Relaxed structures: MgGeO3

In MgGeO3, one Mg atom in 8 was replaced by Ni, W or Pt. All runs used one cell of 40 atoms, in which the atoms and the lattice relaxed.

Ni substituting for Mg in MgGeO3 (R-3), 1 in 8, spin-polarized, relaxed in r2SCAN (VASP):
{"group": "R3", "cell": {"a": 9.883, "c": 13.728}, "sites": [["Ge", "3a", 0, 0, 0.3469], ["Ge", "3a", 0, 0, 0.6533], ["Ge", "9b", 0.0001, 0.5008, 0.3464], ["Ge", "9b", 0.0008, 0.5001, 0.6535], ["Mg", "3a", 0, 0, 0.8583], ["Mg", "9b", 0.0001, 0.5, 0.1419], ["Mg", "9b", 0.0019, 0.5008, 0.8576], ["Ni", "3a", 0, 0, 0.1445], ["O", "9b", 0.0085, 0.1868, 0.0775], ["O", "9b", 0.0095, 0.6877, 0.0774], ["O", "9b", 0.0124, 0.1579, 0.7443], ["O", "9b", 0.0205, 0.8448, 0.5889], ["O", "9b", 0.0211, 0.3453, 0.5891], ["O", "9b", 0.1544, 0.6757, 0.5887], ["O", "9b", 0.1574, 0.1458, 0.2562], ["O", "9b", 0.1761, 0.0212, 0.411]]}

Ni substituting for Mg in MgGeO3 (R-3), 1 in 8, spin-polarized, relaxed in PBEsol (VASP):
{"group": "R3", "cell": {"a": 9.912, "c": 13.748}, "sites": [["Ge", "3a", 0, 0, 0.347], ["Ge", "3a", 0, 0, 0.653], ["Ge", "9b", 0.0011, 0.5002, 0.6532], ["Ge", "9b", 0.1657, 0.8323, 0.68], ["Mg", "3a", 0, 0, 0.8589], ["Mg", "9b", 0.0001, 0.5, 0.1414], ["Mg", "9b", 0.0027, 0.5012, 0.8579], ["Ni", "3a", 0, 0, 0.1451], ["O", "9b", 0.0085, 0.1859, 0.0779], ["O", "9b", 0.01, 0.6879, 0.0773], ["O", "9b", 0.0129, 0.1578, 0.7446], ["O", "9b", 0.0207, 0.8448, 0.5887], ["O", "9b", 0.0216, 0.3455, 0.589], ["O", "9b", 0.154, 0.6759, 0.5883], ["O", "9b", 0.1569, 0.1449, 0.2557], ["O", "9b", 0.1765, 0.0217, 0.4112]]}

W substituting for Mg in MgGeO3 (R-3), 1 in 8, spin-polarized, relaxed in r2SCAN (VASP):
{"group": "R3", "cell": {"a": 9.987, "c": 13.854}, "sites": [["Ge", "3a", 0, 0, 0.3571], ["Ge", "3a", 0, 0, 0.6537], ["Ge", "9b", 0.0015, 0.5008, 0.652], ["Ge", "9b", 0.0028, 0.5026, 0.3446], ["Mg", "3a", 0, 0, 0.8581], ["Mg", "9b", 0.1679, 0.8318, 0.4743], ["Mg", "9b", 0.169, 0.3382, 0.1911], ["O", "9b", 0.0076, 0.188, 0.0759], ["O", "9b", 0.0095, 0.6879, 0.0763], ["O", "9b", 0.012, 0.1569, 0.7433], ["O", "9b", 0.0198, 0.3445, 0.5882], ["O", "9b", 0.0218, 0.8467, 0.5884], ["O", "9b", 0.1552, 0.1492, 0.2584], ["O", "9b", 0.1552, 0.6771, 0.5882], ["O", "9b", 0.1767, 0.4888, 0.0796], ["W", "3a", 0, 0, 0.1497]]}

W substituting for Mg in MgGeO3 (R-3), 1 in 8, spin-polarized, relaxed in PBEsol (VASP):
{"group": "R3", "cell": {"a": 10.012, "c": 13.873}, "sites": [["Ge", "3a", 0, 0, 0.3578], ["Ge", "3a", 0, 0, 0.6535], ["Ge", "9b", 0.0013, 0.5005, 0.6516], ["Ge", "9b", 0.0026, 0.5029, 0.3448], ["Mg", "3a", 0, 0, 0.8588], ["Mg", "9b", 0.1681, 0.8318, 0.4739], ["Mg", "9b", 0.1686, 0.8312, 0.1914], ["O", "9b", 0.0075, 0.1858, 0.0765], ["O", "9b", 0.0101, 0.6879, 0.0762], ["O", "9b", 0.0126, 0.1569, 0.7437], ["O", "9b", 0.02, 0.3444, 0.5881], ["O", "9b", 0.0219, 0.8467, 0.5882], ["O", "9b", 0.1534, 0.1473, 0.2576], ["O", "9b", 0.1547, 0.6772, 0.5877], ["O", "9b", 0.1766, 0.4885, 0.0801], ["W", "3a", 0, 0, 0.1498]]}

Pt substituting for Mg in MgGeO3 (R-3), 1 in 8, spin-polarized, relaxed in r2SCAN (VASP):
{"group": "R3", "cell": {"a": 9.936, "c": 13.914}, "sites": [["Ge", "3a", 0, 0, 0.3517], ["Ge", "3a", 0, 0, 0.6535], ["Ge", "9b", 0.0007, 0.4995, 0.6538], ["Ge", "9b", 0.003, 0.5025, 0.3437], ["Mg", "3a", 0, 0, 0.858], ["Mg", "9b", 0.0003, 0.5003, 0.8573], ["Mg", "9b", 0.1669, 0.3342, 0.4737], ["O", "9b", 0.0074, 0.6892, 0.0777], ["O", "9b", 0.0079, 0.1984, 0.0745], ["O", "9b", 0.0113, 0.1563, 0.7422], ["O", "9b", 0.0198, 0.3455, 0.5871], ["O", "9b", 0.0212, 0.8458, 0.5885], ["O", "9b", 0.1549, 0.6758, 0.5896], ["O", "9b", 0.1592, 0.1526, 0.2634], ["O", "9b", 0.1754, 0.0214, 0.4128], ["Pt", "3a", 0, 0, 0.1433]]}

Pt substituting for Mg in MgGeO3 (R-3), 1 in 8, spin-polarized, relaxed in PBEsol (VASP):
{"group": "R3", "cell": {"a": 9.961, "c": 13.936}, "sites": [["Ge", "3a", 0, 0, 0.3522], ["Ge", "3a", 0, 0, 0.6532], ["Ge", "9b", 0.0011, 0.4997, 0.6536], ["Ge", "9b", 0.0029, 0.5027, 0.3439], ["Mg", "3a", 0, 0, 0.8585], ["Mg", "9b", 0.0011, 0.5007, 0.8576], ["Mg", "9b", 0.167, 0.3343, 0.4733], ["O", "9b", 0.0078, 0.6893, 0.0776], ["O", "9b", 0.0079, 0.1969, 0.0749], ["O", "9b", 0.0118, 0.1563, 0.7425], ["O", "9b", 0.0203, 0.3457, 0.5871], ["O", "9b", 0.0213, 0.8458, 0.5883], ["O", "9b", 0.1545, 0.676, 0.589], ["O", "9b", 0.1585, 0.1516, 0.263], ["O", "9b", 0.176, 0.0219, 0.4131], ["Pt", "3a", 0, 0, 0.1443]]}
